YbPbSe2 (R-3m)

YbPbSe2 was modelled from YbPbTe2 (R-3m; itself made from YbTe by substitution) by replacing Te by Se.

Method
PBEsol: plane-wave DFT (VASP), gave the structure
TPSS: meta-GGA DFT (VASP), at the PBEsol geometry

Computing times, on virtual CPUs of a shared server
Method | k-points | One run
PBEsol (VASP) | 10×10×10 | 78 s on 1 CPU
TPSS (VASP) | 10×10×10 | 4.9 min on 1 CPU
One run is the wall time to compute the 4-atom cell from scratch, at fixed geometry with those k-points, plus any analysis of its bands, orbitals and charges, which differs between methods.

A machine-learned potential finds that this structure, once disturbed, distorts and gains at least 60 meV per atom. Spin-orbit coupling is left out of the properties listed below, though the crystal holds Pb. PBEsol: The 4f electrons are frozen in the core as in Yb2+, so there are no 4f levels or moments. TPSS: The 4f electrons are frozen in the core as in Yb2+, so there are no 4f levels or moments. PBEsol (VASP): With the Yb_2 pseudopotential, volumes can be far from those in all-electron runs with the same functional: YbO's is 5% smaller and YbF2's over 10% smaller, while YbS's is 4% larger.

Structure
The crystal is trigonal (R-3m). Its primitive cell in extended XYZ format, in Å:
4
Lattice="4.2022 0 0 -2.1011 -3.6392 0 0 2.4261 -6.9476" pbc="T T T"
Se 2.101 -1.213 -1.86
Se 0 0 -5.087
Yb 2.101 1.213 -3.474
Pb 0 0 0

Properties
Property | Method and value
Band gap (eV) | PBEsol gives 1.14, TPSS gives 1.33
Formation energy (eV/atom) | PBEsol gives −1.317
Volume per atom (Å³) | PBEsol gives 26.56

In PBEsol the gap is direct; the valence edge is mainly Se p and Pb s; the conduction edge is mainly Pb p and Se s. In ABINIT, PBEsol gives a formation energy of −1.186 eV/atom. The machine-learned potential PET-OMat-S has no result, as it relaxes the crystal to another structure.